Relaxed structures: TiO2

In TiO2, every Ti atom was replaced by Ge, Zr or Hf. Each began in the structure of TiO2, and the atoms and the lattice relaxed within its symmetry.

GeO2 (Pnma), relaxed in PBE (VASP):
{"group": "Pnma", "cell": {"a": 5.081, "b": 3.791, "c": 8.181}, "sites": [["Ge", "4c", 0.0747, 0.25, 0.6338], ["O", "4c", 0.0146, 0.75, 0.5865], ["O", "4c", 0.0831, 0.75, 0.172]]}

ZrO2 (Pnma), relaxed in PBE (VASP):
{"group": "Pnma", "cell": {"a": 6.531, "b": 4.04, "c": 9.775}, "sites": [["O", "4c", 0.0026, 0.25, 0.4188], ["O", "4c", 0.2458, 0.25, 0.7514], ["Zr", "4c", 0.0027, 0.75, 0.3616]]}

HfO2 (Pnma), relaxed in PBE (VASP):
{"group": "Pnma", "cell": {"a": 6.457, "b": 4.003, "c": 9.682}, "sites": [["Hf", "4c", 0.0025, 0.75, 0.3622], ["O", "4c", 0.0021, 0.25, 0.4186], ["O", "4c", 0.2459, 0.25, 0.7515]]}

HfO2 (Pnma), held on the lattice of TiO2, relaxed in PBE (VASP):
{"group": "Pnma", "cell": {"a": 5.98, "b": 3.772, "c": 9.066}, "sites": [["Hf", "4c", 0.0863, 0.25, 0.6395], ["O", "4c", 0.0094, 0.25, 0.4102], ["O", "4c", 0.096, 0.75, 0.1801]]}
